Relaxed structures: SrCaGa2

In SrCaGa2, every Ca atom was replaced by Sc, Y or La. Each began in the structure of SrCaGa2, and the atoms and the lattice relaxed within its symmetry.

SrCaGa2 (Amm2), relaxed in WC (SIESTA):
{"group": "Amm2", "cell": {"a": 4.448, "b": 4.103, "c": 11.962}, "sites": [["Ca", "2b", 0.5, 0, 0.2899], ["Ga", "2a", 0, 0, 0.7185], ["Ga", "2b", 0.5, 0, 0.5885], ["Sr", "2a", 0, 0, 0.9986]]}

SrScGa2 (Amm2), relaxed in WC (SIESTA):
{"group": "Amm2", "cell": {"a": 4.162, "b": 3.94, "c": 11.932}, "sites": [["Ga", "2a", 0, 0, 0.7304], ["Ga", "2b", 0.5, 0, 0.5974], ["Sc", "2b", 0.5, 0, 0.2739], ["Sr", "2a", 0, 0, 0.994]]}

SrYGa2 (Amm2), relaxed in WC (SIESTA):
{"group": "Amm2", "cell": {"a": 4.18, "b": 4.346, "c": 11.642}, "sites": [["Ga", "2a", 0, 0, 0.274], ["Ga", "2b", 0.5, 0, 0.4101], ["Sr", "2a", 0, 0, 0.9989], ["Y", "2b", 0.5, 0, 0.7213]]}

SrLaGa2 (Amm2), relaxed in WC (SIESTA):
{"group": "Amm2", "cell": {"a": 4.299, "b": 4.535, "c": 11.589}, "sites": [["Ga", "2a", 0, 0, 0.2816], ["Ga", "2b", 0.5, 0, 0.4139], ["La", "2b", 0.5, 0, 0.7135], ["Sr", "2a", 0, 0, 0.9954]]}

SrYGa2 (Amm2), held on the lattice of SrCaGa2, relaxed in PBEsol (our DFT code):
{"group": "Amm2", "cell": {"a": 4.425, "b": 4.094, "c": 12.022}, "sites": [["Ga", "2a", 0, 0, 0.7253], ["Ga", "2b", 0.5, 0, 0.5912], ["Sr", "2a", 0, 0, 0], ["Y", "2b", 0.5, 0, 0.2791]]}

SrYGa2 (Amm2), held on the lattice of SrCaGa2, relaxed in WC (SIESTA):
{"group": "Amm2", "cell": {"a": 4.447, "b": 4.105, "c": 11.961}, "sites": [["Ga", "2a", 0, 0, 0.7265], ["Ga", "2b", 0.5, 0, 0.5894], ["Sr", "2a", 0, 0, 0.0002], ["Y", "2b", 0.5, 0, 0.2795]]}
